Monoclinic Sn2ReS3Se3 from first principles

This crystal was modelled from Mo2ReS3Se3 (Cm; itself made from MoS2 by substitution) by replacing Mo by Hf, then replacing Hf by Sn.

How was it computed?
r2SCAN+rVV10: meta-GGA DFT (our DFT code), gave the structure
rVV10: plane-wave DFT (our DFT code), relaxed for itself
optB86b-vdW: plane-wave DFT (VASP), at the r2SCAN+rVV10 geometry

Computing times, on virtual CPUs of a shared AMD EPYC server
Method | k-points | One run
r2SCAN+rVV10 (our DFT code) | 9×9×9 | 3.3 min on 2 CPUs
r2SCAN+rVV10 (VASP) | 9×9×9 | not given
rVV10 (our DFT code) | 9×9×9 | 2.3 min on 2 CPUs
optB86b-vdW (VASP) | 9×9×9 | not given
OFR2 (VASP) | 9×9×9 | not given
r2SCAN+SOC (our DFT code) | 9×9×9 | 3.6 min on 6 CPUs
HSEsol (our DFT code) | 9×9×9 | 1.8 min on 16 CPUs
HSE06 (our DFT code) | 9×9×9 | 2.3 min on 16 CPUs
One run is the wall time to compute the 9-atom cell from scratch, at fixed geometry with those k-points, plus any analysis of its bands, orbitals and charges, which differs between methods.

The formation energy's elemental references include the S8 molecule. The density of states is a broadened average over interpolated bands, and can be 20% or more from the value at the Fermi level itself.

What does the calculation predict?
Method | Formation energy (eV/atom) | Volume per atom (Å³) | Density of states at E_F (states/eV per atom)
r2SCAN+rVV10 | −0.220 | 22.46 | 0.16
rVV10 | −0.163 | 23.11 | 0.40
optB86b-vdW | n/a | n/a | 0.25

It has no band gap in r2SCAN+rVV10, and the states at the Fermi level are mainly Se p and Re d. It has none in HSEsol or HSE06 either.

Where are the atoms?
{"space_group": "Cm (No. 8)", "abc_angstrom": [12.453, 3.451, 10.387], "angles": [90, 115.07, 90], "sites": [["S", "2a", 0.9004, 0, 0.5243], ["S", "2a", 0.6673, 0, 0.5924], ["S", "2a", 0.5583, 0, 0.8801], ["Se", "2a", 0.2143, 0, 0.167], ["Se", "2a", 0.9796, 0, 0.2305], ["Se", "2a", 0.3347, 0, 0.9285], ["Sn", "2a", 0.6697, 0, 0.3445], ["Sn", "2a", 0.3406, 0, 0.6657], ["Re", "2a", 0.9989, 0, 0.001]]}